Relaxed structures: Al2Te3

In Al2Te3, every Te atom was replaced by S or Se. Each began in the structure of Al2Te3, and the atoms and the lattice relaxed within its symmetry.

Al2Te3 (R3), relaxed in PBEsol (VASP):
{"group": "R3", "cell": {"a": 7.194, "c": 20.716}, "sites": [["Al", "3a", 0, 0, 0.356], ["Al", "9b", 0.0112, 0.3363, 0.4901], ["Te", "3a", 0, 0, 0.215], ["Te", "3a", 0, 0, 0.5496], ["Te", "3a", 0, 0, 0.8864], ["Te", "9b", 0.0256, 0.3364, 0.702]]}

Al2S3 (R3), relaxed in PBEsol (VASP):
{"group": "R3", "cell": {"a": 6.335, "c": 18.055}, "sites": [["Al", "3a", 0, 0, 0.3535], ["Al", "9b", 0.0106, 0.3353, 0.491], ["S", "3a", 0, 0, 0.2131], ["S", "3a", 0, 0, 0.5465], ["S", "3a", 0, 0, 0.8812], ["S", "9b", 0.0149, 0.341, 0.7053]]}

Al2S3 (R3), relaxed in revPBE (GPAW):
{"group": "R3", "cell": {"a": 6.485, "c": 18.79}, "sites": [["Al", "3a", 0, 0, 0.6421], ["Al", "9b", 0, 0.3398, 0.843], ["S", "3a", 0, 0, 0.1246], ["S", "3a", 0, 0, 0.4574], ["S", "3a", 0, 0, 0.788], ["S", "9b", 0.0002, 0.3236, 0.9585]]}

Al2Se3 (R3), relaxed in PBEsol (VASP):
{"group": "R3", "cell": {"a": 6.646, "c": 19.084}, "sites": [["Al", "3a", 0, 0, 0.3556], ["Al", "9b", 0.0111, 0.3357, 0.4902], ["Se", "3a", 0, 0, 0.2139], ["Se", "3a", 0, 0, 0.5483], ["Se", "3a", 0, 0, 0.884], ["Se", "9b", 0.02, 0.3382, 0.7037]]}
